Crystal record: Zr2TiSn2Se10 (C2/m)

The starting structure is that of SnSe2 (P-3m1), with 1/5 of the Sn replaced by Ti and 2/5 of the Sn replaced by Zr in one ordered arrangement.

Structure relaxed by HSE06+D3 in the program VASP. Also run on that structure: r2SCAN (our DFT code). Relaxed separately: r2SCAN+D3(BJ) (our DFT code) and rVV10 (our DFT code).

Computing times, on virtual CPUs of a shared AMD EPYC server
Method | k-points | One run
HSE06+D3 (VASP) | 3×2×3 | not given
rVV10 (our DFT code) | 8×4×8 | 2 min on 4 CPUs
r2SCAN+D3(BJ) (our DFT code) | 8×4×8 | 2.9 min on 8 CPUs
r2SCAN (our DFT code) | 8×4×8 | 3 min on 2 CPUs
One run is the wall time to compute the 15-atom cell from scratch, at fixed geometry with those k-points, plus any analysis of its bands, orbitals and charges, which differs between methods. Semilocal runs correct the energies, forces and stresses of HSE06+D3 (VASP) for a coarse k-mesh, and a single run's time leaves them out.

HSE06+D3 (VASP): In tests on layered crystals, this functional mostly had a layer's own lattice within 1%, but put the layers 2 to 3% too far apart. The HSE06+D3 k-mesh is coarse, which can put its gap about 0.1 eV off. The density of states is a broadened average over interpolated bands, and can be 20% or more from the value at the Fermi level itself.

Band gap (eV): HSE06+D3 gives 0.85, r2SCAN+D3(BJ) gives 0.33, r2SCAN gives 0.44, rVV10 gives 0.00
Formation energy (eV/atom): r2SCAN+D3(BJ) gives −1.037, rVV10 gives −0.832
Volume per atom (Å³): HSE06+D3 gives 25.66, r2SCAN+D3(BJ) gives 25.28, rVV10 gives 25.94
Density of states within 0.4 eV of E_F (states/eV per atom): rVV10 gives 0.23

In HSE06+D3 the valence edge is mainly Se p.

The crystal is monoclinic (C2/m). Its primitive cell in POSCAR format:
Zr2TiSn2Se10
1.0
0 3.7457 0
-1.9984 0 8.7512
11.735 -1.8728 0.0331
Ti Se Zr Sn
1 10 2 2
Direct
0 0 0
0.9199 0.4237 0.8399
0.4795 0.7967 0.959
0.3159 0.6155 0.6318
0.8904 0.989 0.7808
0.7113 0.8198 0.4226
0.2887 0.1802 0.5774
0.1096 0.011 0.2192
0.6841 0.3845 0.3682
0.5205 0.2033 0.041
0.0801 0.5763 0.1601
0.5911 0.7923 0.1823
0.4089 0.2077 0.8177
0.8004 0.3961 0.6008
0.1996 0.6039 0.3992